Relaxed structures: ZrMo2O8

Biaxial strain was applied to a sheet of ZrMo2O8 in its plane. Positive strain is tensile. Only the atoms relaxed in the strained cells.

A sheet of ZrMo2O8, relaxed in r2SCAN (VASP):
11
Lattice="5.9061 0 0 -2.9531 5.1148 0 0 0 19.9289" pbc="T T F"
O 2.953 1.705 6.497
Mo 2.953 1.705 8.18
O 1.483 0.856 8.777
O 4.423 0.856 8.777
O 2.953 3.403 8.777
Zr 0 0 9.964
O 0 1.712 11.152
O -1.47 4.259 11.152
O 1.47 4.259 11.152
Mo 0 3.41 11.749
O 0 3.41 13.432

A sheet of ZrMo2O8, relaxed in LDA (SIESTA):
11
Lattice="5.8752 0 0 -2.9376 5.0881 0 0 0 19.9289" pbc="T T F"
O 2.938 1.696 6.511
Mo 2.938 1.696 8.205
O 1.467 0.847 8.792
O 4.409 0.847 8.792
O 2.938 3.394 8.792
Zr 0 0 9.964
O 0 1.694 11.137
O -1.471 4.241 11.137
O 1.471 4.241 11.137
Mo 0 3.392 11.724
O 0 3.392 13.417

A sheet of ZrMo2O8, +0.5% biaxial strain in its plane, relaxed in r2SCAN (VASP):
11
Lattice="5.9353 0 0 -2.9676 5.1401 0 0 0 19.9289" pbc="T T F"
O 2.968 1.713 6.516
Mo 2.968 1.713 8.199
O 1.493 0.862 8.788
O 4.442 0.862 8.788
O 2.968 3.416 8.788
Zr 0 0 9.964
O 0 1.724 11.14
O -1.474 4.278 11.14
O 1.474 4.278 11.14
Mo 0 3.427 11.73
O 0 3.427 13.413

A sheet of ZrMo2O8, +0.5% biaxial strain in its plane, relaxed in PBE (VASP):
11
Lattice="5.9656 0 0 -2.9828 5.1663 0 0 0 19.9289" pbc="T T F"
O 2.983 1.722 6.497
Mo 2.983 1.722 8.191
O 1.501 0.867 8.783
O 4.465 0.867 8.783
O 2.983 3.433 8.783
Zr 0 0 9.964
O 0 1.733 11.146
O -1.482 4.3 11.146
O 1.482 4.3 11.146
Mo 0 3.444 11.738
O 0 3.444 13.431

A sheet of ZrMo2O8, +0.5% biaxial strain in its plane, relaxed in LDA (SIESTA):
11
Lattice="5.9049 0 0 -2.9524 5.1138 0 0 0 19.9289" pbc="T T F"
O 2.952 1.705 6.531
Mo 2.952 1.705 8.225
O 1.478 0.853 8.805
O 4.427 0.853 8.805
O 2.952 3.407 8.805
Zr 0 0 9.964
O 0 1.706 11.124
O -1.475 4.261 11.124
O 1.475 4.261 11.124
Mo 0 3.409 11.704
O 0 3.409 13.398

A sheet of ZrMo2O8, +1% biaxial strain in its plane, relaxed in r2SCAN (VASP):
11
Lattice="5.9648 0 0 -2.9824 5.1657 0 0 0 19.9289" pbc="T T F"
O 2.982 1.722 6.537
Mo 2.982 1.722 8.219
O 1.504 0.869 8.801
O 4.46 0.869 8.801
O 2.982 3.429 8.801
Zr 0 0 9.964
O 0 1.737 11.128
O -1.478 4.297 11.128
O 1.478 4.297 11.128
Mo 0 3.444 11.71
O 0 3.444 13.392

A sheet of ZrMo2O8, +1% biaxial strain in its plane, relaxed in PBE (VASP):
11
Lattice="5.9953 0 0 -2.9976 5.1921 0 0 0 19.9289" pbc="T T F"
O 2.998 1.731 6.516
Mo 2.998 1.731 8.209
O 1.512 0.873 8.795
O 4.483 0.873 8.795
O 2.998 3.446 8.795
Zr 0 0 9.964
O 0 1.746 11.134
O -1.486 4.319 11.134
O 1.486 4.319 11.134
Mo 0 3.461 11.719
O 0 3.461 13.413

A sheet of ZrMo2O8, +1% biaxial strain in its plane, relaxed in LDA (SIESTA):
11
Lattice="5.9343 0 0 -2.9671 5.1392 0 0 0 19.9289" pbc="T T F"
O 2.967 1.713 6.551
Mo 2.967 1.713 8.244
O 1.489 0.86 8.817
O 4.445 0.86 8.817
O 2.967 3.42 8.817
Zr 0 0 9.964
O 0 1.719 11.112
O -1.478 4.28 11.112
O 1.478 4.28 11.112
Mo 0 3.426 11.685
O 0 3.426 13.378

A sheet of ZrMo2O8, +2% biaxial strain in its plane, relaxed in r2SCAN (VASP):
11
Lattice="6.0238 0 0 -3.0119 5.2168 0 0 0 19.9289" pbc="T T F"
O 3.012 1.739 6.575
Mo 3.012 1.739 8.257
O 1.527 0.881 8.825
O 4.497 0.881 8.825
O 3.012 3.454 8.825
Zr 0 0 9.964
O 0 1.763 11.104
O -1.485 4.335 11.104
O 1.485 4.335 11.104
Mo 0 3.478 11.672
O 0 3.478 13.354

A sheet of ZrMo2O8, +2% biaxial strain in its plane, relaxed in PBE (VASP):
11
Lattice="6.0546 0 0 -3.0273 5.2435 0 0 0 19.9289" pbc="T T F"
O 3.027 1.748 6.555
Mo 3.027 1.748 8.247
O 1.534 0.886 8.819
O 4.52 0.886 8.819
O 3.027 3.472 8.819
Zr 0 0 9.964
O 0 1.772 11.11
O -1.493 4.358 11.11
O 1.493 4.358 11.11
Mo 0 3.496 11.681
O 0 3.496 13.374

A sheet of ZrMo2O8, +2% biaxial strain in its plane, relaxed in LDA (SIESTA):
11
Lattice="5.993 0 0 -2.9965 5.1901 0 0 0 19.9289" pbc="T T F"
O 2.997 1.73 6.592
Mo 2.997 1.73 8.284
O 1.511 0.872 8.843
O 4.482 0.872 8.843
O 2.997 3.445 8.843
Zr 0 0 9.964
O 0 1.745 11.086
O -1.485 4.318 11.086
O 1.485 4.318 11.086
Mo 0 3.46 11.644
O 0 3.46 13.337
